Computed properties of FePtNiGa (F-43m)

This crystal was modelled from MnPtNiGa (F-43m; itself made from Ni2MnGa by substitution) by replacing Mn by Fe.

How was it computed?
We optimised the atoms and lattice with plane-wave PBE in VASP, keeping the symmetry. We then ran r2SCAN (VASP) on the result. For comparison we relaxed it with the machine-learned potential MACE-MPA-0.

Computing times, on virtual CPUs of a shared server
Method | k-points | One run
PBE (VASP) | 11×11×11 | 82 s on 1 CPU
r2SCAN (VASP) | 11×11×11 | 6.4 min on 2 CPUs
MACE-MPA-0 | n/a | under 1 s on 1 CPU
One run is the wall time to compute the 4-atom cell from scratch, at fixed geometry with those k-points, plus any analysis of its bands, orbitals and charges, which differs between methods.

A machine-learned potential finds that this structure, once disturbed, distorts and gains at least 56 meV per atom. The density of states is a broadened average over interpolated bands, and can be 20% or more from the value at the Fermi level itself. The Fermi velocity is from interpolated bands, which at times puts it 10 to 20% too low. Bulk FePtNiGa was computed with parallel spins. At its relaxed geometry under PBE, the lower of two antiparallel starts ends about 30 meV per magnetic atom higher, and no other order was tried.

Where are the atoms?
Cubic, F-43m (No. 216), with a = 5.996 Å
Fe 4b (0, 0, 1/2)
Ni 4c (1/4, 1/4, 1/4)
Ga 4a (0, 0, 0)
Pt 4d (1/4, 1/4, 3/4)

What is known of its stability?
At 0 K, MACE-MPA-0 finds it unstable against strain.

What does the calculation predict?
Property | PBE | MACE-MPA-0 | r2SCAN
Formation energy (eV/atom) | −0.268 | −0.279 | n/a
Spin moment per atom (μB) | 0.82 | n/a | 0.88
Volume per atom (Å³) | 13.47 | 13.65 | n/a
Density of states at E_F (states/eV per atom) | 0.95 | n/a | 0.80
Mean Fermi velocity (10⁵ m/s) | 2.9 | n/a | 3.5

It has no band gap in PBE, and the states at the Fermi level are mainly Fe d and Ni d.